Orthorhombic YNbN2O from first principles

YNbN2O was built from LaTaN2O (C2/m) by replacing La by Y, then relaxing it anew from a structure of space group Ima2, then replacing Ta by Nb.

We optimised the atoms and lattice with plane-wave PBEsol in VASP, keeping the symmetry. We then ran the hybrid HSE06 (Quantum ESPRESSO) on the result. For comparison we relaxed it with the machine-learned potential MACE-MPA-0+D3(BJ).

Computing times, on virtual CPUs of a shared AMD EPYC server
Method | k-points | One run
PBEsol (VASP) | 6×6×6 | not given
r2SCAN (VASP) | 6×6×6 | not given
HSE06 (Quantum ESPRESSO) | 3×3×3 | 5.2 min on 16 CPUs
DD-r2SCANH (VASP) | 3×3×3 | not given
MACE-MPA-0+D3(BJ) | n/a | under 1 s on 1 CPU
One run is the wall time to compute the 10-atom cell from scratch, at fixed geometry with those k-points, plus any analysis of its bands, orbitals and charges, which differs between methods. One run of DD-r2SCANH (VASP) leaves out the run for its permittivity.

Property | PBEsol | HSE06 | MACE-MPA-0+D3(BJ)
Band gap (eV) | 1.20 | 2.17 | n/a
Formation energy (eV/atom) | −1.963 | n/a | −1.864
Volume per atom (Å³) | 12.25 | n/a | 12.64
Mean static permittivity | 136.6 | n/a | n/a
Bulk modulus (GPa) | 200 | n/a | 180

In PBEsol the gap is indirect; the valence edge is mainly N p; the conduction edge is mainly Nb d.

At 0 K, PBEsol finds no imaginary vibration at the zone centre, though MACE-MPA-0+D3(BJ) finds it unstable, with imaginary vibration in a supercell of 80 atoms (down to 94i cm⁻¹).

The crystal is orthorhombic (Ima2). Its primitive cell in POSCAR format:
YNbN2O
1.0
-3.8848 2.7975 2.8188
3.8848 -2.7975 2.8188
3.8848 2.7975 -2.8188
N O Y Nb
4 2 2 2
Direct
0.9815 0.2965 0.8151
0.4814 0.1664 0.1849
0.9815 0.6664 0.185
0.4814 0.7965 0.815
0.3584 0.2283 0.6301
0.5981 0.7283 0.3699
0.9737 0.25 0.2237
0.0263 0.75 0.7763
0.5087 0.5087 0
0.5087 0.0086 0.5